Hexagonal VCoGe from first principles

This crystal was built from TiCoGe (P-62m) by replacing Ti by V.

How was it computed?
The geometry is from PBEsol (our DFT code, 420 eV cutoff) under symmetry constraints. Single-point runs followed with MS-PBEl (VASP). Values from the machine-learned potential SevenNet-0 and r2SCAN (our DFT code) follow a separate relaxation.

Computing times, on virtual CPUs of a shared AMD EPYC server
Method | k-points | One run
PBEsol (our DFT code) | 6×6×9 | 58 s on 1 CPU
MS-PBEl (VASP) | 6×6×9 | not given
r2SCAN (our DFT code) | 6×6×9 | 80 s on 1 CPU
SevenNet-0 | n/a | under 1 s on 1 CPU
PBEsol+DMFT (w2dynamics) | 10×6×6 | not given
One run is the wall time to compute the 9-atom cell from scratch, at fixed geometry with those k-points, plus any analysis of its bands, orbitals and charges, which differs between methods. DMFT's k-points and times are for primitive cells, which can have fewer atoms, and one run covers its bands and all the iterations of its loop.

MS-PBEl is a meta-GGA “made simple”, meant for molecules on metals. The density of states is a broadened average over interpolated bands, and can be 20% or more from the value at the Fermi level itself. Bulk VCoGe was computed with parallel spins. At its relaxed geometry under PBEsol, the lower of two antiparallel starts ends within 15 meV per magnetic atom, so the true order is left open.

Where are the atoms?
The crystal is hexagonal, P-62m (No. 189), with a = 6.005 Å, c = 3.597 Å. Its sites are V 3f (0, 0.4214, 0); Co 3g (0, 0.7541, 1/2); Ge 1a (0, 0, 0), 2d (1/3, 2/3, 1/2).

What does the calculation predict?
Formation energy (eV/atom): PBEsol gives −0.332, SevenNet-0 gives −0.300
Spin moment per atom (μB): PBEsol gives 0.26, MS-PBEl gives 0.58, r2SCAN gives 0.63
Volume per atom (Å³): PBEsol gives 12.48, SevenNet-0 gives 13.06
Bulk modulus (GPa): PBEsol gives 202, SevenNet-0 gives 158
Density of states within 0.4 eV of E_F (states/eV per atom): PBEsol gives 1.14, MS-PBEl gives 0.78, r2SCAN gives 0.84
Shear modulus (GPa): PBEsol gives 89, SevenNet-0 gives 36
Debye temperature from elasticity (K): PBEsol gives 475, SevenNet-0 gives 309

It has no band gap in PBEsol, and the states at the Fermi level are mainly V d and Co d. The hybrid HSE06 in our DFT code has no result, as it relaxes the crystal to another structure. Dynamical mean-field theory (PBEsol+DMFT in w2dynamics; U = 7.3 eV and J = 0.88 eV on Co d; U = 4.9 eV and J = 0.64 eV on V d) describes the paramagnet at 600 K. Such results depend on U and J. The paramagnet is a Fermi liquid. It has a mass enhancement of 1.6 and no large unscreened d moment.

What is known of its stability?
At 0 K, PBEsol finds no imaginary vibration at the zone centre, though r2SCAN finds it unstable, with imaginary vibration at the zone centre (down to 214i cm⁻¹).